Relaxed structures: BaNiO3

In BaNiO3, one Ni atom in 6 was replaced by Pd, Ag or Au. All runs used one cell of 30 atoms, in which the atoms and the lattice relaxed.

Pd substituting for Ni in BaNiO3 (P63mc), 1 in 6, relaxed in PBEsol:
{"group": "R3", "cell": {"a": 9.693, "c": 14.657}, "sites": [["Ba", "9b", 0.0016, 0.6676, 0.1549], ["Ba", "9b", 0.0031, 0.3339, 0.3244], ["Ni", "3a", 0, 0, 0.0954], ["Ni", "3a", 0, 0, 0.2592], ["Ni", "3a", 0, 0, 0.423], ["Ni", "3a", 0, 0, 0.5865], ["Ni", "3a", 0, 0, 0.75], ["O", "9b", 0, 0.1521, 0.8306], ["O", "9b", 0, 0.1478, 0.5051], ["O", "9b", 0.0001, 0.8524, 0.6688], ["O", "9b", 0.0001, 0.8488, 0.0146], ["O", "9b", 0.1472, 0.0001, 0.1773], ["O", "9b", 0.1477, 0.1477, 0.3414], ["Pd", "3a", 0, 0, 0.9224]]}

Pd substituting for Ni in BaNiO3 (P63mc), 1 in 6, relaxed in HSE06:
{"group": "R3", "cell": {"a": 9.798, "c": 14.59}, "sites": [["Ba", "9b", 0.0019, 0.6684, 0.1595], ["Ba", "9b", 0.0031, 0.3338, 0.3307], ["Ni", "3a", 0, 0, 0.094], ["Ni", "3a", 0, 0, 0.2577], ["Ni", "3a", 0, 0, 0.4215], ["Ni", "3a", 0, 0, 0.5851], ["Ni", "3a", 0, 0, 0.7487], ["O", "9b", 0.0001, 0.8555, 0.6674], ["O", "9b", 0.0001, 0.8513, 0.0134], ["O", "9b", 0.1443, 0.0001, 0.1758], ["O", "9b", 0.1448, 0.1448, 0.3399], ["O", "9b", 0.1448, 0, 0.5036], ["O", "9b", 0.1492, 0.0001, 0.8294], ["Pd", "3a", 0, 0, 0.9212]]}

Ag substituting for Ni in BaNiO3 (P63mc), 1 in 6, spin-polarized, relaxed in PBEsol:
{"group": "R3", "cell": {"a": 9.699, "c": 14.729}, "sites": [["Ag", "3a", 0, 0, 0.921], ["Ba", "9b", 0.0034, 0.6691, 0.1584], ["Ba", "9b", 0.0049, 0.334, 0.3297], ["Ni", "3a", 0, 0, 0.0959], ["Ni", "3a", 0, 0, 0.2593], ["Ni", "3a", 0, 0, 0.4221], ["Ni", "3a", 0, 0, 0.5845], ["Ni", "3a", 0, 0, 0.7472], ["O", "9b", 0.0003, 0.8524, 0.6658], ["O", "9b", 0.0003, 0.1482, 0.5035], ["O", "9b", 0.1473, 0.0002, 0.1781], ["O", "9b", 0.148, 0.1477, 0.3411], ["O", "9b", 0.1541, 0.154, 0.0189], ["O", "9b", 0.1553, 0.0002, 0.8236]]}

Au substituting for Ni in BaNiO3 (P63mc), 1 in 6, spin-polarized, relaxed in PBEsol:
{"group": "R3", "cell": {"a": 9.708, "c": 14.8}, "sites": [["Au", "3a", 0, 0, 0.9226], ["Ba", "9b", 0.005, 0.671, 0.1534], ["Ba", "9b", 0.0082, 0.3338, 0.3227], ["Ni", "3a", 0, 0, 0.0976], ["Ni", "3a", 0, 0, 0.2605], ["Ni", "3a", 0, 0, 0.4235], ["Ni", "3a", 0, 0, 0.586], ["Ni", "3a", 0, 0, 0.7483], ["O", "9b", 0.0005, 0.1481, 0.5052], ["O", "9b", 0.001, 0.852, 0.6673], ["O", "9b", 0.1481, 0.1472, 0.3424], ["O", "9b", 0.1482, 0.0002, 0.1799], ["O", "9b", 0.1529, 0.1528, 0.0134], ["O", "9b", 0.1535, 0.0002, 0.8322]]}

Au substituting for Ni in BaNiO3 (P63mc), 1 in 6, spin-polarized, relaxed in r2SCAN0 (doubtful):
{"group": "R3", "cell": {"a": 9.781, "c": 14.593}, "sites": [["Au", "3a", 0, 0, 0.9176], ["Ba", "9b", 0.0022, 0.6611, 0.8346], ["Ba", "9b", 0.0025, 0.3391, 0.0029], ["Ni", "3a", 0, 0, 0.094], ["Ni", "3a", 0, 0, 0.2586], ["Ni", "3a", 0, 0, 0.4211], ["Ni", "3a", 0, 0, 0.5828], ["Ni", "3a", 0, 0, 0.7442], ["O", "9b", 0.0003, 0.8566, 0.665], ["O", "9b", 0.0003, 0.8456, 0.0036], ["O", "9b", 0.0007, 0.1449, 0.5028], ["O", "9b", 0.1447, 0.1446, 0.3411], ["O", "9b", 0.1488, 0.0005, 0.181], ["O", "9b", 0.1495, 0.0005, 0.8254]]}
